Relaxed structures: CrCo4

In CrCo4, every Co atom was replaced by Ni, Ir or Au. Each began in the structure of CrCo4, and the atoms and the lattice relaxed within its symmetry.

CrAu4 (I4/m), spin-polarized, relaxed in PBEsol (VASP):
{"group": "I4/m", "cell": {"a": 6.41, "c": 3.999}, "sites": [["Au", "8h", 0.1021, 0.7033, 0.5], ["Cr", "2a", 0, 0, 0]]}

CrIr4 (I4/m), held on the lattice of CrCo4, relaxed in PBEsol (VASP):
{"group": "I4/m", "cell": {"a": 5.466, "c": 3.434}, "sites": [["Cr", "2a", 0, 0, 0], ["Ir", "8h", 0.1025, 0.705, 0.5]]}
